Relaxed structures: InSe

In InSe, every Se atom was replaced by S or Te. Each began in the structure of InSe, and the atoms and the lattice relaxed within its symmetry.

InSe (P63/mmc), relaxed in PBEsol+D3 (GPAW):
{"group": "P6_3/mmc", "cell": {"a": 3.972, "c": 16.414}, "sites": [["In", "4f", "1/3", "2/3", 0.1665], ["Se", "4f", "1/3", "2/3", 0.5886]]}

InSe (P63/mmc), relaxed in vdW-DF-cx (SIESTA):
{"group": "P6_3/mmc", "cell": {"a": 4.053, "c": 16.856}, "sites": [["In", "4f", "1/3", "2/3", 0.1671], ["Se", "4f", "1/3", "2/3", 0.5897]]}

InS (P63/mmc), relaxed in PBE+D3(BJ) (VASP):
{"group": "P6_3/mmc", "cell": {"a": 3.878, "c": 16.19}, "sites": [["In", "4f", "1/3", "2/3", 0.1636], ["S", "4f", "1/3", "2/3", 0.5905]]}

InS (P63/mmc), relaxed in vdW-DF-cx (SIESTA):
{"group": "P6_3/mmc", "cell": {"a": 3.892, "c": 16.201}, "sites": [["In", "4f", "1/3", "2/3", 0.1637], ["S", "4f", "1/3", "2/3", 0.5889]]}

InTe (P63/mmc), relaxed in PBEsol+D3 (GPAW):
{"group": "P6_3/mmc", "cell": {"a": 4.256, "c": 17.215}, "sites": [["In", "4f", "1/3", "2/3", 0.1707], ["Te", "4f", "1/3", "2/3", 0.5903]]}

InTe (P63/mmc), relaxed in vdW-DF-cx (SIESTA):
{"group": "P6_3/mmc", "cell": {"a": 4.33, "c": 17.726}, "sites": [["In", "4f", "1/3", "2/3", 0.1712], ["Te", "4f", "1/3", "2/3", 0.5911]]}

InTe (P63/mmc), held on the lattice of InSe, relaxed in PBE+D3(BJ) (VASP):
{"group": "P6_3/mmc", "cell": {"a": 4.034, "c": 16.769}, "sites": [["In", "4f", "1/3", "2/3", 0.1701], ["Te", "4f", "1/3", "2/3", 0.5805]]}

InTe (P63/mmc), held on the lattice of InSe, relaxed in vdW-DF-cx (SIESTA):
{"group": "P6_3/mmc", "cell": {"a": 4.053, "c": 16.854}, "sites": [["In", "4f", "1/3", "2/3", 0.1705], ["Te", "4f", "1/3", "2/3", 0.5813]]}
